Crystal record: MgVFeO4 (Imma)

MgVFeO4 was built from MgV2O4 (Fd-3m) by replacing 50% of the V by Fe in an ordered pattern.

Method
Our DFT code relaxed the cell in r2SCAN, with our DFT code's soft PAW datasets, plane waves to 500 eV, Gaussian smearing of 0.1 eV. A copy was also relaxed with PBEsol (our DFT code).

Computing times, on virtual CPUs of a shared AMD EPYC server
Method | k-points | One run
r2SCAN (our DFT code) | 7×7×7 | 2.7 min on 1 CPU
PBEsol (our DFT code) | 7×7×7 | 98 s on 1 CPU
r2SCAN (our DFT code, second run) | 7×7×7 | 62 s on 2 CPUs
HSE06 (our DFT code) | 7×7×7 | 69 s on 16 CPUs
HSE06 (VASP) | 6×6×6 | not given
One run is the wall time to compute the 14-atom cell from scratch, at fixed geometry with those k-points, plus any analysis of its bands, orbitals and charges, which differs between methods. HSE06 (VASP) takes its exact exchange from every second k-point along each axis.

r2SCAN tends to overstate a metal's moments. r2SCAN often misses the gap of magnetic compounds like this one. Bulk MgVFeO4 was computed with parallel spins. At its relaxed geometry under PBEsol, the lower of two antiparallel starts ends about 90 meV per magnetic atom lower, so the moment, gap and stability given are not the ground state's. That test may not hold for r2SCAN, which finds much larger moments.

Structure
{"space_group": "Imma (No. 74)", "abc_angstrom": [5.895, 5.923, 8.552], "angles": [90, 90, 90], "sites": [["O", "8h", 0, 0.518, 0.2404], ["O", "8i", 0.2379, 0.75, 0.0198], ["Mg", "4e", 0, 0.25, 0.3784], ["Fe", "4a", 0, 0, 0], ["V", "4d", 0.25, 0.25, 0.75]]}

Stability
At 0 K, r2SCAN finds it unstable in this magnetic order.

Properties
Property | Method and value
Formation energy (eV/atom) | r2SCAN gives −2.371, PBEsol gives −2.056
Spin moment per atom (μB) | r2SCAN gives 0.90, PBEsol gives 0.73
Volume per atom (Å³) | r2SCAN gives 10.66, PBEsol gives 10.42
Bulk modulus (GPa) | PBEsol gives 165

It has no band gap in r2SCAN, and the states at the Fermi level are mainly V d and Fe d. Local-orbital LDA in the program CP2K has no result, as it didn't converge within the allowed steps. PBEsol+DMFT in the program w2dynamics has no result, as its self-consistent loop didn't settle.

Experiment
A sample of this composition has been made, with a cell that fits Fd-3m (Shrivastava et al., 2019).